Relaxed structures: V3Rh2

In V3Rh2, a fraction x of the Rh atoms was replaced by Ir. Every composition used one cell of 10 atoms with 4 of these sites, and the atoms and the lattice relaxed.

V3Rh2 (Fmmm), relaxed in r2SCAN (VASP):
{"group": "Fmmm", "cell": {"a": 4.169, "b": 4.175, "c": 15.568}, "sites": [["Rh", "8i", 0, 0, 0.314], ["V", "4b", 0, 0, 0.5], ["V", "8i", 0, 0, 0.096]]}

V3Rh2 (Fmmm), relaxed in PBEsol (Quantum ESPRESSO):
{"group": "Fmmm", "cell": {"a": 4.126, "b": 4.133, "c": 15.5}, "sites": [["Rh", "8i", 0, 0, 0.3134], ["V", "4b", 0, 0, 0.5], ["V", "8i", 0, 0, 0.0948]]}

V6IrRh3 (Amm2), relaxed in PBEsol (Quantum ESPRESSO):
{"group": "Amm2", "cell": {"a": 4.118, "b": 4.124, "c": 15.59}, "sites": [["Ir", "2a", 0, 0, 0.8136], ["Rh", "2a", 0, 0, 0.1865], ["Rh", "2b", 0.5, 0, 0.3127], ["Rh", "2b", 0.5, 0, 0.6862], ["V", "2a", 0, 0, 0.0004], ["V", "2a", 0, 0, 0.4059], ["V", "2a", 0, 0, 0.5942], ["V", "2b", 0.5, 0, 0.0947], ["V", "2b", 0.5, 0, 0.4999], ["V", "2b", 0.5, 0, 0.9059]]}

V3IrRh (Cmmm), relaxed in PBEsol (Quantum ESPRESSO):
{"group": "Cmmm", "cell": {"a": 4.116, "b": 15.679, "c": 4.112}, "sites": [["Ir", "4i", 0, 0.1862, 0], ["Rh", "4j", 0, 0.3131, 0.5], ["V", "2a", 0, 0, 0], ["V", "2c", 0, 0.5, 0.5], ["V", "4i", 0, 0.4066, 0], ["V", "4j", 0, 0.0939, 0.5]]}

V6Ir3Rh (Amm2), relaxed in PBEsol (Quantum ESPRESSO):
{"group": "Amm2", "cell": {"a": 4.104, "b": 4.11, "c": 15.765}, "sites": [["Ir", "2a", 0, 0, 0.8137], ["Ir", "2b", 0.5, 0, 0.3134], ["Ir", "2b", 0.5, 0, 0.6855], ["Rh", "2a", 0, 0, 0.1866], ["V", "2a", 0, 0, 0.0004], ["V", "2a", 0, 0, 0.4068], ["V", "2a", 0, 0, 0.5933], ["V", "2b", 0.5, 0, 0.0932], ["V", "2b", 0.5, 0, 0.4998], ["V", "2b", 0.5, 0, 0.9073]]}

V3Ir2 (Fmmm), relaxed in r2SCAN (VASP):
{"group": "Fmmm", "cell": {"a": 4.14, "b": 4.146, "c": 15.928}, "sites": [["Ir", "8i", 0, 0, 0.3148], ["V", "4b", 0, 0, 0.5], ["V", "8i", 0, 0, 0.0938]]}

V3Ir2 (Fmmm), relaxed in PBEsol (Quantum ESPRESSO):
{"group": "Fmmm", "cell": {"a": 4.099, "b": 4.105, "c": 15.845}, "sites": [["Ir", "8i", 0, 0, 0.3141], ["V", "4b", 0, 0, 0.5], ["V", "8i", 0, 0, 0.0926]]}
